Relaxed structures: SnSi5C4Ge2

A uniaxial stress strained SnSi5C4Ge2 along [1-100]. Positive strain is tensile. Indices refer to the conventional cell of the ordered crystal (P3m1). The atoms and the rest of the lattice relaxed, so that the only stress is the imposed one.

SnSi5C4Ge2 (P3m1), -0.5% uniaxial strain along [1-100], relaxed in PBE (VASP):
{"group": "Cm", "cell": {"a": 5.858, "b": 3.398, "c": 17.501, "beta": 90.02}, "sites": [["C", "2a", 0.1667, 0.5, 0.1839], ["C", "2a", 0.3331, 0, 0.3251], ["C", "2a", 0.3338, 0, 0.8401], ["C", "2a", 0.4994, 0.5, 0.4651], ["Ge", "2a", 0.0008, 0, 0.0073], ["Ge", "2a", 0.1678, 0.5, 0.6635], ["Si", "2a", 0.0003, 0, 0.8705], ["Si", "2a", 0.1664, 0.5, 0.0756], ["Si", "2a", 0.3333, 0, 0.2169], ["Si", "2a", 0.3333, 0, 0.7308], ["Si", "2a", 0.4997, 0.5, 0.3583], ["Sn", "2a", 0.1655, 0.5, 0.5128]]}

SnSi5C4Ge2 (P3m1), -1% uniaxial strain along [1-100], relaxed in PBE (VASP):
{"group": "Cm", "cell": {"a": 5.829, "b": 3.398, "c": 17.537, "beta": 90.05}, "sites": [["C", "2a", 0.1666, 0.5, 0.184], ["C", "2a", 0.3327, 0, 0.325], ["C", "2a", 0.3346, 0, 0.8403], ["C", "2a", 0.4987, 0.5, 0.4647], ["Ge", "2a", 0.0016, 0, 0.0072], ["Ge", "2a", 0.1692, 0.5, 0.6631], ["Si", "2a", 0.0008, 0, 0.8706], ["Si", "2a", 0.1659, 0.5, 0.076], ["Si", "2a", 0.3331, 0, 0.2171], ["Si", "2a", 0.3334, 0, 0.7312], ["Si", "2a", 0.4993, 0.5, 0.3583], ["Sn", "2a", 0.1641, 0.5, 0.5126]]}

SnSi5C4Ge2 (P3m1), -1.5% uniaxial strain along [1-100], relaxed in PBE (VASP):
{"group": "Cm", "cell": {"a": 5.799, "b": 3.398, "c": 17.578, "beta": 90.12}, "sites": [["C", "2a", 0.1665, 0.5, 0.8158], ["C", "2a", 0.3308, 0, 0.6751], ["C", "2a", 0.3364, 0, 0.1595], ["C", "2a", 0.4949, 0.5, 0.5357], ["Ge", "2a", 0.0045, 0, 0.9929], ["Ge", "2a", 0.1734, 0.5, 0.3374], ["Si", "2a", 0.002, 0, 0.1294], ["Si", "2a", 0.1669, 0.5, 0.9235], ["Si", "2a", 0.3325, 0, 0.7828], ["Si", "2a", 0.3358, 0, 0.2684], ["Si", "2a", 0.497, 0.5, 0.6418], ["Sn", "2a", 0.1592, 0.5, 0.4877]]}

SnSi5C4Ge2 (P3m1), -1.5% uniaxial strain along [1-100], other dimensions held, relaxed in PBE (VASP):
{"group": "Cm", "cell": {"a": 5.799, "b": 3.399, "c": 17.468, "beta": 90.0}, "sites": [["C", "2a", 0.1667, 0.5, 0.8159], ["C", "2a", 0.3316, 0, 0.6749], ["C", "2a", 0.3358, 0, 0.1595], ["C", "2a", 0.4965, 0.5, 0.5352], ["Ge", "2a", 0.0035, 0, 0.993], ["Ge", "2a", 0.1718, 0.5, 0.3371], ["Si", "2a", 0.0016, 0, 0.1296], ["Si", "2a", 0.1663, 0.5, 0.924], ["Si", "2a", 0.3328, 0, 0.783], ["Si", "2a", 0.3346, 0, 0.2688], ["Si", "2a", 0.498, 0.5, 0.6418], ["Sn", "2a", 0.1609, 0.5, 0.4873]]}
